Orthorhombic TiTa2B4 from first principles

The starting structure is a calculated one from the Open Quantum Materials Database.

Method
r2SCAN: meta-GGA DFT (our DFT code), gave the structure
PBEsol: plane-wave DFT (our DFT code), relaxed for itself
PET-OMAD-S: machine-learned potential, relaxed for itself

Computing times, on virtual CPUs of a shared AMD EPYC server
Method | k-points | One run
r2SCAN (our DFT code) | 12×12×12 | 62 s on 1 CPU
PBEsol (our DFT code) | 12×12×12 | 45 s on 1 CPU
rMS-RPBEl (VASP) | 12×12×12 | not given
LAK (VASP) | 12×12×12 | not given
HSE06 (our DFT code) | 10×10×10 | 46 s on 6 CPUs
HSEsol (our DFT code) | 10×10×10 | 46 s on 6 CPUs
PET-OMAD-S | n/a | under 1 s on 1 CPU
One run is the wall time to compute the 7-atom cell from scratch, at fixed geometry with those k-points, plus any analysis of its bands, orbitals and charges, which differs between methods.

The resistivity is only the part that phonons cause in a perfect, ordered crystal, by the Boltzmann equation with harmonic phonons and no thermal expansion. In tests, half of 74 compounds measured 1.1 to 2 times r2SCAN's value, or 1.2 to 2.1 times PBEsol's, in part from their defects. A quarter measured more, carbides often several times as much, and a few about a third less than was computed. Spin-orbit coupling is left out, and can matter with Ta: in tests with Ta, W, Re, Ir and Pt, leaving it out put the resistivity 4 to 36% low. The mean over directions is the inverse of the mean conductivity, and is near a polycrystal's value.

Structure
The crystal is orthorhombic (Immm). Its primitive cell in extended XYZ format, in Å:
7
Lattice="-3.098 0 0 0 3.2724 0 1.549 -1.6362 -6.964" pbc="T T T"
B -1.549 1.636 -0.869
B 0 0 -6.095
B 0 1.636 -1.819
B -1.549 0 -5.145
Ti 0 0 0
Ta 0 1.636 -4.393
Ta -1.549 0 -2.571

Properties
Method | Formation energy (eV/atom) | Volume per atom (Å³) | Resistivity from phonons at 300 K (mean over directions), in μΩ cm | Bulk modulus (GPa)
r2SCAN | −0.969 | 10.09 | 9.42 | n/a
PBEsol | −0.970 | 9.96 | 8.77 | 289
PET-OMAD-S | −0.969 | 9.97 | n/a | 255

It has no band gap in r2SCAN, and the states at the Fermi level are mainly Ta d and Ti d. It has none in HSE06 or HSEsol either.

Stability
At 0 K, r2SCAN finds no imaginary vibration in a supercell of 448 atoms.